Monoclinic Mg2TiNb2In from first principles

This crystal was modelled from Ti5In (Amm2) by replacing 80% of the Ti by Mg in an ordered pattern, then making a 2 + 2 superlattice of Mg and Nb (100) planes (on the ordered crystal's own axes).

PBEsol: plane-wave DFT (VASP), gave the structure
PET-OMat-S: machine-learned potential, relaxed for itself
r2SCAN: meta-GGA DFT (GPAW), at the PBEsol geometry

Computing times, on virtual CPUs of a shared AMD EPYC server
Method | k-points | One run
PBEsol (VASP) | 10×10×3 | not given
v2-sregTM (VASP) | 10×10×3 | not given
r2SCAN (GPAW) | 10×10×3 | 36 min on 8 CPUs
PET-OMat-S | n/a | under 1 s on 1 CPU
One run is the wall time to compute the 12-atom cell from scratch, at fixed geometry with those k-points, plus any analysis of its bands, orbitals and charges, which differs between methods.

A machine-learned potential finds that this structure, once disturbed, distorts and gains at least 55 meV per atom. The density of states is a broadened average over interpolated bands, and can be 20% or more from the value at the Fermi level itself.

data_Mg2TiNb2In
_symmetry_space_group_name_H-M 'Cm'
_symmetry_Int_Tables_number 8
_cell_length_a 15.71
_cell_length_b 2.969
_cell_length_c 9.816
_cell_angle_alpha 90
_cell_angle_beta 91.58
_cell_angle_gamma 90
loop_
_atom_site_label
_atom_site_fract_x
_atom_site_fract_y
_atom_site_fract_z
Nb1 0.9947 0 0.9818
Mg1 0.0064 0 0.4906
Nb2 0.677 0 0.9968
Mg2 0.6825 0 0.5002
Ti1 0.3363 0 0.0024
Ti2 0.3458 0 0.5351
Nb3 0.7901 0 0.7677
Mg3 0.7854 0 0.2595
Nb4 0.4535 0 0.7433
Mg4 0.4487 0 0.2413
In1 0.1192 0 0.7466
In2 0.1139 0 0.2346

Formation energy (eV/atom): PBEsol gives 0.113, PET-OMat-S gives 0.112
Volume per atom (Å³): PBEsol gives 19.07, PET-OMat-S gives 19.81
Density of states within 0.4 eV of E_F (states/eV per atom): PBEsol gives 0.83, r2SCAN gives 0.75

It has no band gap in PBEsol, and the states at the Fermi level are mainly Nb d and Ti d.

At 0 K, PET-OMat-S finds it unstable, with imaginary vibration at the zone centre (down to 62i cm⁻¹). In PBEsol it is unstable against its elements.